Computed properties of InB5P6 (R3)

This crystal was derived from InGa5Sb6 (R3; itself made from GaSb by substitution) by replacing Sb by P, then replacing Ga by B.

We optimised the atoms and lattice with plane-wave HSE06 in our DFT code, keeping the symmetry. For comparison we relaxed it with r2SCAN (our DFT code) and the machine-learned potential PET-OMat-S.

Computing times, on virtual CPUs of a shared AMD EPYC server
Method | k-points | One run
HSE06 (our DFT code) | 4×4×4 | 82 s on 1 CPU
r2SCAN (our DFT code) | 4×4×4 | 26 s on 1 CPU
v2-sregTM (VASP) | 4×4×4 | not given
SCAN (GPAW) | 4×4×4 | not given
revM11 (VASP) | 3×3×3 | not given
PET-OMat-S | n/a | under 1 s on 1 CPU
One run is the wall time to compute the 12-atom cell from scratch, at fixed geometry with those k-points, plus any analysis of its bands, orbitals and charges, which differs between methods.

The formation energy's elemental references include orthorhombic P.

Trigonal, R3 (No. 146, hexagonal axes), with a = 5.808 Å, c = 16.613 Å
B 9b (0.3265, 0.0083, 0.1678), 3a (0, 0, 0.9968), 3a (0, 0, 0.3367)
In 3a (0, 0, 0.6631)
P 9b (0.3269, 0.0565, 0.2873), 3a (0, 0, 0.1204), 3a (0, 0, 0.8058), 3a (0, 0, 0.4618)

At 0 K, HSE06 finds no imaginary vibration at the zone centre.

Band gap (eV): HSE06 gives 1.72, r2SCAN gives 1.24
Formation energy (eV/atom): HSE06 gives −0.197, r2SCAN gives −0.203, PET-OMat-S gives −0.149
Volume per atom (Å³): HSE06 gives 13.48, r2SCAN gives 13.62, PET-OMat-S gives 13.70
Bulk modulus (GPa): PET-OMat-S gives 127

In HSE06 the gap is indirect. revM11 typically makes a semiconductor's gap 4.3 eV too wide. The hybrid revM11 in the program VASP disagrees on the band gap, giving 5.95 eV.